Tetragonal Ta5W4Pd from first principles

The starting structure is a calculated one from the Alexandria database (agm003647832).

Method
The geometry is from r2SCAN (our DFT code, 500 eV cutoff) under symmetry constraints. Single-point runs followed with the hybrid HSE06 (our DFT code). Values from PBEsol (our DFT code) follow a separate relaxation.

Computing times, on virtual CPUs of a shared AMD EPYC server
Method | k-points | One run
r2SCAN (our DFT code) | 9×9×2 | 61 s on 1 CPU
r2SCAN (VASP) | 9×9×2 | not given
PBEsol (our DFT code) | 9×9×2 | 27 s on 1 CPU
r2SCAN+SOC (our DFT code) | 9×9×2 | 80 s on 2 CPUs
HSE06 (our DFT code) | 9×9×2 | 1.7 min on 6 CPUs
One run is the wall time to compute the 10-atom cell from scratch, at fixed geometry with those k-points, plus any analysis of its bands, orbitals and charges, which differs between methods.

HSE06 tends to make a metal's bands too wide and its moments too large, so a GGA is often nearer to measurement. The density of states is a broadened average over interpolated bands, and can be 20% or more from the value at the Fermi level itself.

Properties
Property | Method and value
Formation energy (eV/atom) | r2SCAN gives −0.111, PBEsol gives −0.111
Volume per atom (Å³) | r2SCAN gives 16.80, PBEsol gives 16.52
Bulk modulus (GPa) | PBEsol gives 252
Density of states at E_F (states/eV per atom) | r2SCAN gives 0.73, HSE06 gives 0.56, PBEsol gives 0.80
Shear modulus (GPa) | PBEsol gives 75
Debye temperature from elasticity (K) | PBEsol gives 272

It has no band gap in r2SCAN, and the states at the Fermi level are mainly Ta d and W d. It has none in HSE06 either. The machine-learned potential PET-MAD-S 1.6 disagrees on the bulk modulus, giving 188 GPa.

Stability
At 0 K, PBEsol finds no imaginary vibration at the zone centre, though the machine-learned potential PET-MAD-S 1.6 finds a vibration that is very soft or unstable.

Structure
data_Ta5W4Pd
_symmetry_space_group_name_H-M 'P4/mmm'
_symmetry_Int_Tables_number 123
_cell_length_a 3.244
_cell_length_b 3.244
_cell_length_c 15.964
_cell_angle_alpha 90
_cell_angle_beta 90
_cell_angle_gamma 90
loop_
_atom_site_label
_atom_site_fract_x
_atom_site_fract_y
_atom_site_fract_z
Pd1 0.5 0.5 0.5
Ta1 0 0 0
Ta2 0 0 0.2012
Ta3 0 0 0.3969
W1 0.5 0.5 0.1002
W2 0.5 0.5 0.303